Relaxed structures: Pb2SeTe

One point defect at a time was put into Pb2SeTe: Se vacancy; Pb vacancy; Se-on-Pb antisite. The perfect cell has 32 atoms. Its lattice was held, and the atoms relaxed.

Pb2SeTe (I41/amd), relaxed in vdW-DF3-opt2 (Quantum ESPRESSO):
{"group": "I4_1/amd", "origin": 2, "cell": {"a": 6.351, "c": 12.649}, "sites": [["Pb", "8e", 0, 0.25, 0.1163], ["Se", "4a", 0, 0.25, 0.875], ["Te", "4b", 0, 0.25, 0.375]]}

Pb2SeTe (I41/amd), relaxed in r2SCAN+rVV10 (our DFT code):
{"group": "I4_1/amd", "origin": 2, "cell": {"a": 6.336, "c": 12.615}, "sites": [["Pb", "8e", 0, 0.25, 0.116], ["Se", "4a", 0, 0.25, 0.875], ["Te", "4b", 0, 0.25, 0.375]]}

A neutral Se vacancy in Pb2SeTe (I41/amd), 32-atom cell, relaxed in r2SCAN (our DFT code):
{"group": "I-42m", "cell": {"a": 9.019, "c": 25.391}, "sites": [["Pb", "4e", 0, 0, 0.1236], ["Pb", "4e", 0, 0, 0.3806], ["Pb", "8h", 0, 0.5, 0.1303], ["Pb", "8i", 0.2478, 0.2478, 0.994], ["Pb", "8i", 0.2498, 0.2498, 0.7543], ["Se", "2a", 0, 0, 0], ["Se", "4d", 0, 0.5, 0.25], ["Se", "8i", 0.2487, 0.2487, 0.8751], ["Te", "4c", 0, 0.5, 0], ["Te", "4e", 0, 0, 0.2552], ["Te", "8i", 0.2497, 0.2497, 0.1243]]}

A neutral Se vacancy in Pb2SeTe (I41/amd), 32-atom cell, relaxed in PBEsol (our DFT code):
{"group": "I-42m", "cell": {"a": 8.9, "c": 25.06}, "sites": [["Pb", "4e", 0, 0, 0.1243], ["Pb", "4e", 0, 0, 0.3813], ["Pb", "8h", 0, 0.5, 0.1301], ["Pb", "8i", 0.2477, 0.2477, 0.9943], ["Pb", "8i", 0.2498, 0.2498, 0.7543], ["Se", "2a", 0, 0, 0], ["Se", "4d", 0, 0.5, 0.25], ["Se", "8i", 0.2484, 0.2484, 0.875], ["Te", "4c", 0, 0.5, 0], ["Te", "4e", 0, 0, 0.2563], ["Te", "8i", 0.2496, 0.2496, 0.1242]]}

A neutral Se vacancy in Pb2SeTe (I41/amd), 32-atom cell, relaxed in vdW-DF3-opt2 (Quantum ESPRESSO):
{"group": "I-42m", "cell": {"a": 8.982, "c": 25.298}, "sites": [["Pb", "4e", 0, 0, 0.124], ["Pb", "4e", 0, 0, 0.3829], ["Pb", "8h", 0, 0.5, 0.1301], ["Pb", "8i", 0.2498, 0.2498, 0.9946], ["Pb", "8i", 0.2498, 0.2498, 0.7543], ["Se", "2a", 0, 0, 0], ["Se", "4d", 0, 0.5, 0.25], ["Se", "8i", 0.2488, 0.2488, 0.8753], ["Te", "4c", 0, 0.5, 0], ["Te", "4e", 0, 0, 0.2561], ["Te", "8i", 0.2498, 0.2498, 0.1242]]}

A neutral Se vacancy in Pb2SeTe (I41/amd), 32-atom cell, relaxed in r2SCAN+rVV10 (our DFT code):
{"group": "I-42m", "cell": {"a": 8.96, "c": 25.229}, "sites": [["Pb", "4e", 0, 0, 0.1238], ["Pb", "4e", 0, 0, 0.3823], ["Pb", "8h", 0, 0.5, 0.1302], ["Pb", "8i", 0.2494, 0.2494, 0.9944], ["Pb", "8i", 0.2498, 0.2498, 0.7544], ["Se", "2a", 0, 0, 0], ["Se", "4d", 0, 0.5, 0.25], ["Se", "8i", 0.2488, 0.2488, 0.8753], ["Te", "4c", 0, 0.5, 0], ["Te", "4e", 0, 0, 0.256], ["Te", "8i", 0.2497, 0.2497, 0.1243]]}

A neutral Pb vacancy in Pb2SeTe (I41/amd), 32-atom cell, spin-polarized, relaxed in r2SCAN (our DFT code):
31
Lattice="6.3773 -6.3773 0 6.3773 6.3773 0 0 -6.3773 12.6954" pbc="T T T"
Te 3.213 -3.189 0.004
Te 9.541 -3.189 0.004
Pb 6.377 3.189 0.106
Pb 6.377 -6.314 2.954
Pb 6.377 -0.063 2.954
Pb 3.194 -3.189 3.249
Se 6.377 -3.189 3.228
Pb 9.56 -3.189 3.249
Te 3.189 0 3.19
Te 9.566 0 3.19
Se 6.377 3.189 3.161
Pb 6.377 -3.189 6.109
Te 6.377 -6.377 6.342
Se 3.188 -3.189 6.345
Se 9.567 -3.189 6.345
Te 6.377 0 6.342
Pb 6.377 3.189 6.267
Pb 3.189 -6.377 6.489
Pb 9.566 -6.377 6.489
Te 6.377 -9.566 9.445
Se 3.189 -6.377 9.545
Se 9.566 -6.377 9.545
Pb 3.182 -3.189 9.46
Te 6.377 -3.189 9.528
Pb 9.573 -3.189 9.46
Pb 6.377 -6.386 9.72
Pb 6.377 0.009 9.72
Pb 3.189 -6.377 12.595
Pb 9.566 -6.377 12.595
Se 6.377 -6.242 12.691
Se 6.377 -0.135 12.691

A neutral Pb vacancy in Pb2SeTe (I41/amd), 32-atom cell, spin-polarized, relaxed in PBEsol (our DFT code):
31
Lattice="6.293 -6.293 0 6.293 6.293 0 0 -6.293 12.53" pbc="T T T"
Pb 6.293 3.147 0.088
Pb 6.293 -6.25 2.932
Pb 6.293 -0.043 2.932
Se 6.293 3.147 3.128
Pb 3.164 -3.147 3.2
Se 6.293 -3.147 3.158
Pb 9.422 -3.147 3.2
Te 3.147 0 3.165
Te 9.44 0 3.165
Pb 6.293 -3.147 6.032
Pb 6.293 3.147 6.174
Te 6.293 -6.293 6.261
Se 3.149 -3.147 6.261
Se 9.437 -3.147 6.261
Te 6.293 0 6.261
Pb 3.147 -6.293 6.402
Pb 9.44 -6.293 6.402
Te 6.293 -9.44 9.324
Pb 3.139 -3.147 9.342
Pb 9.447 -3.147 9.342
Se 3.147 -6.293 9.426
Se 9.44 -6.293 9.426
Te 6.293 -3.147 9.38
Pb 6.293 -6.299 9.588
Pb 6.293 0.006 9.588
Pb 3.147 -6.293 12.441
Pb 9.44 -6.293 12.441
Te 3.22 -9.44 12.528
Te 9.366 -9.44 12.528
Se 6.293 -6.184 12.527
Se 6.293 -0.109 12.527

A neutral Pb vacancy in Pb2SeTe (I41/amd), 32-atom cell, spin-polarized, relaxed in r2SCAN+rVV10 (our DFT code):
31
Lattice="6.3356 -6.3356 0 6.3356 6.3356 0 0 -6.3356 12.6147" pbc="T T T"
Te 3.246 -3.168 0.005
Te 9.425 -3.168 0.005
Pb 6.336 3.168 0.099
Pb 6.336 -6.279 2.937
Pb 6.336 -0.056 2.937
Pb 3.176 -3.168 3.224
Se 6.336 -3.168 3.187
Pb 9.495 -3.168 3.224
Te 3.168 0 3.178
Te 9.503 0 3.178
Se 6.336 3.168 3.152
Pb 6.336 -3.168 6.069
Pb 6.336 3.168 6.232
Te 6.336 -6.335 6.302
Se 3.168 -3.168 6.308
Se 9.503 -3.168 6.308
Te 6.336 -0.001 6.302
Pb 3.168 -6.336 6.445
Pb 9.503 -6.336 6.445
Te 6.336 -9.503 9.41
Pb 3.16 -3.168 9.397
Pb 9.511 -3.168 9.397
Se 3.168 -6.336 9.486
Se 9.503 -6.336 9.486
Te 6.336 -3.168 9.457
Pb 6.336 -6.345 9.654
Pb 6.336 0.01 9.654
Pb 3.168 -6.336 12.514
Pb 9.503 -6.336 12.514
Se 6.336 -6.232 12.608
Se 6.336 -0.104 12.608

A neutral Se-on-Pb antisite in Pb2SeTe (I41/amd), 32-atom cell, spin-polarized, relaxed in r2SCAN (our DFT code):
32
Lattice="6.3773 -6.3773 0 6.3773 6.3773 0 0 -6.3773 12.6954" pbc="T T T"
Te 3.297 -3.189 0.03
Te 9.458 -3.189 0.03
Se 6.377 0.198 0.076
Pb 6.377 3.189 0.074
Se 6.377 6.179 0.076
Pb 6.377 -6.349 2.961
Pb 6.377 -0.029 2.961
Pb 3.261 -3.189 3.191
Se 6.377 -3.189 3.178
Pb 9.494 -3.189 3.191
Te 3.189 0 3.267
Te 9.566 0 3.267
Se 6.377 3.189 3.265
Pb 6.377 -3.189 6.092
Pb 6.377 3.189 6.07
Pb 3.189 -6.377 6.438
Pb 9.566 -6.377 6.438
Se 3.184 -3.189 6.399
Se 9.57 -3.189 6.399
Te 6.377 -6.386 6.492
Te 6.377 0.009 6.492
Pb 3.241 -3.189 9.344
Pb 9.513 -3.189 9.344
Se 3.189 -6.377 9.592
Se 9.566 -6.377 9.592
Te 6.377 -3.189 9.579
Pb 6.377 -6.342 9.654
Pb 6.377 -0.036 9.654
Te 6.377 -9.566 9.792
Se 6.377 -9.566 12.354
Pb 3.189 -6.377 12.569
Pb 9.566 -6.377 12.569

A neutral Se-on-Pb antisite in Pb2SeTe (I41/amd), 32-atom cell, spin-polarized, relaxed in PBEsol (our DFT code):
32
Lattice="6.293 -6.293 0 6.293 6.293 0 0 -6.293 12.53" pbc="T T T"
Te 3.28 -3.147 0.01
Te 9.306 -3.147 0.01
Se 6.293 0.166 0.042
Pb 6.293 3.147 0.011
Se 6.293 6.127 0.042
Pb 6.293 -6.266 2.949
Pb 6.293 -0.027 2.949
Se 6.293 -3.147 2.987
Pb 3.178 -3.147 3.174
Pb 9.408 -3.147 3.174
Te 3.147 0 3.205
Te 9.44 0 3.205
Se 6.293 3.147 3.171
Pb 6.293 -3.147 5.982
Pb 6.293 3.147 6.004
Se 3.141 -3.147 6.28
Se 9.445 -3.147 6.28
Pb 3.147 -6.293 6.38
Te 6.293 -6.3 6.361
Pb 9.44 -6.293 6.38
Te 6.293 0.007 6.361
Pb 3.164 -3.147 9.261
Te 6.293 -3.147 9.323
Pb 9.423 -3.147 9.261
Se 3.147 -6.293 9.448
Se 9.44 -6.293 9.448
Pb 6.293 -6.271 9.543
Pb 6.293 -0.022 9.543
Te 6.293 -9.44 9.829
Pb 3.147 -6.293 12.434
Pb 9.44 -6.293 12.434
Se 6.293 -9.44 12.467

A neutral Se-on-Pb antisite in Pb2SeTe (I41/amd), 32-atom cell, spin-polarized, relaxed in r2SCAN+rVV10 (our DFT code):
32
Lattice="6.3356 -6.3356 0 6.3356 6.3356 0 0 -6.3356 12.6147" pbc="T T T"
Te 3.275 -3.168 0.012
Te 9.396 -3.168 0.012
Se 6.336 0.186 0.069
Pb 6.336 3.168 0.068
Se 6.336 6.15 0.069
Pb 6.336 -6.3 2.965
Pb 6.336 -0.036 2.965
Se 6.336 -3.168 3.117
Pb 3.226 -3.168 3.185
Pb 9.445 -3.168 3.185
Te 3.168 0 3.236
Te 9.503 0 3.236
Se 6.336 3.168 3.235
Pb 6.336 -3.168 6.043
Pb 6.336 3.168 6.045
Se 3.163 -3.168 6.34
Se 9.508 -3.168 6.34
Pb 3.168 -6.336 6.418
Te 6.336 -6.343 6.434
Pb 9.503 -6.336 6.418
Te 6.336 0.008 6.434
Pb 3.215 -3.168 9.301
Pb 9.456 -3.168 9.301
Se 3.168 -6.336 9.523
Se 9.503 -6.336 9.523
Te 6.336 -3.168 9.485
Pb 6.336 -6.3 9.61
Pb 6.336 -0.035 9.61
Te 6.336 -9.503 9.718
Se 6.336 -9.503 12.288
Pb 3.168 -6.336 12.517
Pb 9.503 -6.336 12.517
